Relaxed structures: HfO2

In HfO2, a fraction x of the Hf atoms was replaced by Zr. Every composition used one cell of 12 atoms with 4 of these sites, and the atoms and the lattice relaxed.

HfZr3O8 (P1), relaxed in PBE (VASP):
12
Lattice="5.3094 0.0006 -0.0042 0.0005 5.0883 -0.0088 -0.0041 -0.0089 5.1171" pbc="T T T"
Zr 0.157 1.345 1.224
Zr 2.815 3.731 1.219
O 1.948 0.348 1.951
O 4.598 4.75 1.978
O 3.861 2.371 2.501
O 1.195 2.731 2.497
Zr 2.484 1.341 3.786
Hf 5.132 3.718 3.773
O 0.721 0.309 4.517
O 3.388 4.742 4.516
O 4.1 2.359 5.049
O 1.432 2.721 5.044
